Crystal record: Y2Co2AlAs (P4mm)

This crystal was modelled from La2Co2AlAs (P4mm; itself made from NdCoSi by substitution) by replacing La by Y.

Method
PBE: plane-wave DFT (VASP), gave the structure
PET-OMat-S: machine-learned potential, relaxed for itself

Computing times, on virtual CPUs of a shared server
Method | k-points | One run
PBE (VASP) | 9×9×5 | 2.8 min on 8 CPUs
PET-OMat-S | n/a | under 1 s on 1 CPU
One run is the wall time to compute the 6-atom cell from scratch, at fixed geometry with those k-points, plus any analysis of its bands, orbitals and charges, which differs between methods.

The density of states is a broadened average over interpolated bands, and can be 20% or more from the value at the Fermi level itself. The spins were started parallel, and another order may lie lower.

Structure
The crystal is tetragonal, P4mm (No. 99), with a = 4.079 Å, c = 6.668 Å. Its sites are Al 1a (0, 0, 0.195); Co 2c (0, 1/2, 0.998); As 1b (1/2, 1/2, 0.799); Y 1b (1/2, 1/2, 0.316), 1a (0, 0, 0.693).

Properties
Formation energy (eV/atom): PBE gives −0.641, PET-OMat-S gives −0.637
Spin moment per atom (μB): PBE gives 0.10
Volume per atom (Å³): PBE gives 18.49, PET-OMat-S gives 18.59
Bulk modulus (GPa): PET-OMat-S gives 68
Density of states at E_F (states/eV per atom): PBE gives 0.85

It has no band gap in PBE, and the states at the Fermi level are mainly Co d and Y d.

Stability
At 0 K, PET-OMat-S finds no imaginary vibration in a supercell of 48 atoms.